Magnetic moments of CaScMn2O6 (Pmn21)

The starting structure is that of CaHoFe2O6 (Pmn21), with Fe replaced by Mn, and Ho replaced by Sc.

Method
VASP relaxed the atoms and the lattice in PBE+U, with PBE PAW potentials (O, Ca_pv, Sc_sv, Mn_pv), a 520 eV cutoff, Gaussian smearing of 0.05 eV, U = 3.9 eV on Mn d and 3×4×5 k-points along the computed cell's own vectors. r2SCAN was run once at that geometry, with no U, from the same starting spins. The spins are collinear and spin–orbit coupling is left out, so no moment has an orbital part. An atom's moment is the part within a sphere round it, so the atoms' moments needn't add up to the cell's. In a test, such moments on V to Ni lay typically 0.2 to 0.4 μB from measured ordered moments. In a test, a search of spin orders like the one below ended with antiparallel spins for three in four known antiferromagnets, and with parallel ones for seven in eight ferromagnets.

Computing times, on virtual CPUs of a shared Intel Xeon server
Method | k-points | Work | Runs | Total CPU time
PBE+U (VASP) | 3×4×5 | 1 cell of 20 atoms, relaxed | 6 | 96 min
r2SCAN (VASP) | 3×4×5 | 1 cell of 20 atoms, fixed geometry | 1 | 31 min
A total includes any relaxation, mostly from another method's geometry, and further runs for band edges, spin states, other properties or references, whose cells and meshes can differ.

In a metal, r2SCAN tends to overstate moments. The PBE+U formation energy is against the pure elements, each relaxed by the same method but with no U on Mn. It includes the fitted corrections of Wang et al. (2021) that the Materials Project uses: −0.687 eV for each O and −1.668 eV for each Mn. In a test on known compounds, such values lay typically 0.05 eV per atom from measured enthalpies, and over 0.18 in one case of ten. It doesn't show whether the crystal is stable against other compounds.

Results
Property | Method and value
Net spin moment of the 20-atom cell | PBE+U gives 14.00 μB, r2SCAN gives 14.00 μB
Formation energy | PBE+U gives −2.734 eV/atom
Volume | PBE+U gives 10.75 Å³ per atom

In PBE+U the state given has parallel spins, and no gap or one of under 0.1 eV. Its spins started with sizes of 5 μB on Mn. The crystal was first relaxed from a start with parallel spins, and two other patterns of signs were then tried at that geometry. The first state is the one given. The nearest other had antiparallel spins that cancel, and lay 56 meV per atom of Mn above it. An order that wasn't tried may lie lower. The relaxation kept the symmetry of the atoms and their starting spins. Any distortions of under 0.02 Å were then averaged out.

Structure
The crystal is orthorhombic, Pmn21 (No. 31), with a = 7.519 Å, b = 5.477 Å, c = 5.221 Å. These and the sites are of the conventional cell, and the computed one has 20 atoms.

Element | Site | Position | Spin moment in PBE+U (μB) | Spin moment in r2SCAN (μB)
O | 2a | 0, 0.7800, 0.6360 | −0.07 | −0.01
O | 4b | 0.3105, 0.0611, 0.6849 | −0.06 | 0.00
O | 4b | 0.1891, 0.4695, 0.2847 | −0.08 | 0.00
O | 2a | 0, 0.3030, 0.9061 | −0.09 | −0.01
Ca | 2a | 0, 0.1931, 0.4863 | 0.01 | 0.01
Sc | 2a | 0, 0.6799, 0.0306 | 0.04 | 0.03
Mn | 4b | 0.2501, 0.2485, 0.0008 | 3.63 | 3.40